Computed properties of Ag4SSe (P4mm)

The starting structure is a calculated one from the Open Quantum Materials Database.

HSE06: hybrid DFT (our DFT code), gave the structure
r2SCAN: meta-GGA DFT (our DFT code), relaxed for itself
RPA@r2SCAN: random-phase approximation (VASP), at the HSE06 geometry
MACE-MPA-0: machine-learned potential, relaxed for itself

Computing times, on virtual CPUs of a shared AMD EPYC server
Method | k-points | One run
HSE06 (our DFT code) | 6×4×4 | 93 s on 2 CPUs
HSE06 (VASP) | 4×3×3 | not given
r2SCAN (our DFT code) | 6×4×4 | 38 s on 1 CPU
r2SCAN+D3(BJ) (our DFT code) | 6×4×4 | 24 s on 1 CPU
SCAN+rVV10 (VASP) | 6×4×4 | not given
HSEsol (VASP) | 3×2×2 | not given
RPA@r2SCAN (VASP) | n/a | not given
MACE-MPA-0 | n/a | under 1 s on 1 CPU
One run is the wall time to compute the 6-atom cell from scratch, at fixed geometry with those k-points, plus any analysis of its bands, orbitals and charges, which differs between methods. Semilocal runs correct the energies, forces and stresses of HSE06 (VASP) for a coarse k-mesh, and a single run's time leaves them out. The RPA's time for a cell covers about twenty starts of its program, on the primitive cell and several k-meshes, which count as one run.

The formation energy's elemental references include the S8 molecule. The RPA's numerical error is about 5 meV per atom in a crystal with a clear gap and 15 in one without, or at times three times that, so it doesn't resolve smaller differences.

The crystal is tetragonal, P4mm (No. 99), with a = 5.966 Å, c = 4.343 Å. Its sites are S 1a (0, 0, 0.288); Se 1b (1/2, 1/2, 0.685); Ag 4d (0.248, 0.248, 0.003).

Property | Method and value
Band gap (eV) | HSE06 gives 1.73, r2SCAN gives 0.79
Formation energy (eV/atom) | HSE06 gives −0.156, r2SCAN gives −0.119, RPA@r2SCAN gives −0.066, MACE-MPA-0 gives −0.083
Volume per atom (Å³) | HSE06 gives 25.76, r2SCAN gives 23.54, MACE-MPA-0 gives 25.26
Bulk modulus (GPa) | MACE-MPA-0 gives 20
Harmonic-mean electron mass (m_e) | r2SCAN gives 0.209
Harmonic-mean hole mass (m_e) | r2SCAN gives 0.40
Shear modulus (GPa) | MACE-MPA-0 gives 9

In HSE06 the gap is indirect; the valence edge is mainly Ag d and Ag s; the conduction edge is mainly Ag p. Local-orbital BLYP in the program SIESTA disagrees on the harmonic-mean electron mass, giving 0.831 m_e. LDA in our DFT code disagrees on the band gap, giving 0.00 eV.

At 0 K, PBEsol in the program VASP finds a vibration that is very soft or unstable.